YAgSe2 (P3m1)

The starting structure is that of YCuSe2 (P3m1), with Cu replaced by Ag.

Method
Structure relaxed by LDA in the program VASP. Also run on that structure: the hybrid HSE06@PBE (GPAW). Relaxed separately: the machine-learned potential PET-OMAD-S+D3(BJ).

Computing times, on virtual CPUs of a shared server
Method | k-points | One run
LDA (VASP) | 8×8×5 | not given
HSE06@PBE (GPAW) | 5×5×3 | 99 s on 2 CPUs
PET-OMAD-S+D3(BJ) | n/a | under 1 s on 1 CPU
One run is the wall time to compute the 4-atom cell from scratch, at fixed geometry with those k-points, plus any analysis of its bands, orbitals and charges, which differs between methods.

The HSE06@PBE k-mesh misses a band edge, which was reached by a step of 0.08 eV along the LDA bands.

Structure
The crystal is trigonal (P3m1). Its primitive cell in extended XYZ format, in Å:
4
Lattice="4.138 0 0 -2.069 3.5836 0 0 0 6.6019" pbc="T T T"
Se 2.069 1.195 4.829
Se 0 0 1.779
Y 0 2.389 3.22
Ag 0 0 5.845

Y has 6 Se at 2.79 to 2.88 Å; Ag has 4 Se at 2.54 to 2.60 Å.

Properties
Band gap (eV): LDA gives 1.46, HSE06@PBE gives 2.63
Formation energy (eV/atom): LDA gives −1.197, PET-OMAD-S+D3(BJ) gives −1.158
Volume per atom (Å³): LDA gives 24.47, PET-OMAD-S+D3(BJ) gives 24.31
Bulk modulus (GPa): LDA gives 70, PET-OMAD-S+D3(BJ) gives 66
Harmonic-mean hole mass (m_e): LDA gives 0.36
Shear modulus (GPa): LDA gives 17, PET-OMAD-S+D3(BJ) gives 15
Highest TO phonon at Γ (cm⁻¹): LDA gives 215, PET-OMAD-S+D3(BJ) gives 221

In LDA the valence edge is mainly Se p.

Stability
At 0 K, LDA finds no imaginary vibration at the zone centre.